Relaxed structures: InAlN2

A uniaxial stress strained InAlN2 along [1-100]. Positive strain is tensile. Indices refer to the conventional cell of the ordered crystal (P3m1). The atoms and the rest of the lattice relaxed, so that the only stress is the imposed one.

InAlN2 (P3m1), relaxed in PBE+D3(BJ) (CP2K):
{"group": "P3m1", "cell": {"a": 3.319, "c": 5.491}, "sites": [["Al", "1a", 0, 0, 0.5045], ["In", "1c", "2/3", "1/3", 0.0059], ["N", "1a", 0, 0, 0.8442], ["N", "1c", "2/3", "1/3", 0.4055]]}

InAlN2 (P3m1), +0.75% uniaxial strain along [1-100], relaxed in PBEsol (Quantum ESPRESSO):
{"group": "Cm", "cell": {"a": 5.766, "b": 3.296, "c": 5.434, "beta": 90.01}, "sites": [["Al", "2a", 0.0001, 0, 0.496], ["In", "2a", 0.3327, 0, 0.9958], ["N", "2a", 0.0012, 0, 0.1523], ["N", "2a", 0.3327, 0, 0.5959]]}

InAlN2 (P3m1), +0.75% uniaxial strain along [1-100], relaxed in PBE+D3(BJ) (CP2K):
{"group": "Cm", "cell": {"a": 5.791, "b": 3.31, "c": 5.483, "beta": 90.01}, "sites": [["Al", "2a", 0, 0, 0.4957], ["In", "2a", 0.3327, 0, 0.9947], ["N", "2a", 0.0012, 0, 0.1553], ["N", "2a", 0.3327, 0, 0.5943]]}

InAlN2 (P3m1), +1.5% uniaxial strain along [1-100], relaxed in PBEsol (Quantum ESPRESSO):
{"group": "Cm", "cell": {"a": 5.809, "b": 3.288, "c": 5.426, "beta": 90.01}, "sites": [["Al", "2a", 0.0001, 0, 0.4962], ["In", "2a", 0.3322, 0, 0.9964], ["N", "2a", 0.0023, 0, 0.1518], ["N", "2a", 0.3321, 0, 0.5956]]}

InAlN2 (P3m1), +1.5% uniaxial strain along [1-100], relaxed in PBE+D3(BJ) (CP2K):
{"group": "Cm", "cell": {"a": 5.834, "b": 3.303, "c": 5.475, "beta": 90.01}, "sites": [["Al", "2a", 0, 0, 0.4958], ["In", "2a", 0.3322, 0, 0.9952], ["N", "2a", 0.0023, 0, 0.1549], ["N", "2a", 0.3321, 0, 0.5941]]}

InAlN2 (P3m1), +2.25% uniaxial strain along [1-100], relaxed in PBEsol (Quantum ESPRESSO):
{"group": "Cm", "cell": {"a": 5.852, "b": 3.28, "c": 5.417, "beta": 90.01}, "sites": [["Al", "2a", 0.0002, 0, 0.4964], ["In", "2a", 0.3316, 0, 0.997], ["N", "2a", 0.0034, 0, 0.1513], ["N", "2a", 0.3315, 0, 0.5954]]}

InAlN2 (P3m1), +2.25% uniaxial strain along [1-100], relaxed in PBE+D3(BJ) (CP2K):
{"group": "Cm", "cell": {"a": 5.877, "b": 3.295, "c": 5.467, "beta": 90.01}, "sites": [["Al", "2a", 0.4999, 0.5, 0.496], ["In", "2a", 0.3317, 0, 0.9957], ["N", "2a", 0.0034, 0, 0.1544], ["N", "2a", 0.3316, 0, 0.5939]]}

InAlN2 (P3m1), +2.25% uniaxial strain along [1-100], other dimensions held, relaxed in PBEsol (Quantum ESPRESSO):
{"group": "Cm", "cell": {"a": 5.852, "b": 3.304, "c": 5.442, "beta": 90.0}, "sites": [["Al", "2a", 0, 0, 0.496], ["In", "2a", 0.3321, 0, 0.9971], ["N", "2a", 0.0025, 0, 0.1512], ["N", "2a", 0.332, 0, 0.5956]]}

InAlN2 (P3m1), +2.25% uniaxial strain along [1-100], other dimensions held, relaxed in PBE+D3(BJ) (CP2K):
{"group": "Cm", "cell": {"a": 5.877, "b": 3.319, "c": 5.491, "beta": 90.0}, "sites": [["Al", "2a", 0.4999, 0.5, 0.4956], ["In", "2a", 0.3321, 0, 0.996], ["N", "2a", 0.0026, 0, 0.1543], ["N", "2a", 0.3321, 0, 0.5941]]}
